Relaxed structures: NbCoCu

Biaxial strain was applied to NbCoCu in the (001) plane. Positive strain is tensile. The atoms and the rest of the lattice relaxed, so that the only stress is the imposed one.

NbCoCu (Imma), -1.6% biaxial strain in the (001) plane, spin-polarized, relaxed in PBEsol:
{"group": "Imma", "cell": {"a": 4.603, "b": 4.765, "c": 6.87}, "sites": [["Co", "4a", 0, 0, 0], ["Cu", "4c", 0.25, 0.25, 0.25], ["Nb", "4e", 0, 0.25, 0.6244]]}

NbCoCu (Imma), -0.8% biaxial strain in the (001) plane, spin-polarized, relaxed in PBEsol:
{"group": "Imma", "cell": {"a": 4.641, "b": 4.804, "c": 6.812}, "sites": [["Co", "4b", 0, 0, 0.5], ["Cu", "4c", 0.25, 0.25, 0.25], ["Nb", "4e", 0, 0.25, 0.8744]]}

NbCoCu (Imma), +0.8% biaxial strain in the (001) plane, spin-polarized, relaxed in PBEsol:
{"group": "Imma", "cell": {"a": 4.716, "b": 4.881, "c": 6.699}, "sites": [["Co", "4a", 0, 0, 0], ["Cu", "4c", 0.25, 0.25, 0.25], ["Nb", "4e", 0, 0.25, 0.6283]]}

NbCoCu (Imma), +1.6% biaxial strain in the (001) plane, spin-polarized, relaxed in PBEsol:
{"group": "Imma", "cell": {"a": 4.753, "b": 4.92, "c": 6.643}, "sites": [["Co", "4a", 0, 0, 0], ["Cu", "4c", 0.25, 0.25, 0.25], ["Nb", "4e", 0, 0.25, 0.6297]]}

NbCoCu (Imma), +1.6% biaxial strain in the (001) plane, other dimensions held, spin-polarized, relaxed in PBEsol:
{"group": "Imma", "cell": {"a": 4.753, "b": 4.92, "c": 6.755}, "sites": [["Co", "4a", 0, 0, 0], ["Cu", "4c", 0.25, 0.25, 0.25], ["Nb", "4e", 0, 0.25, 0.6286]]}
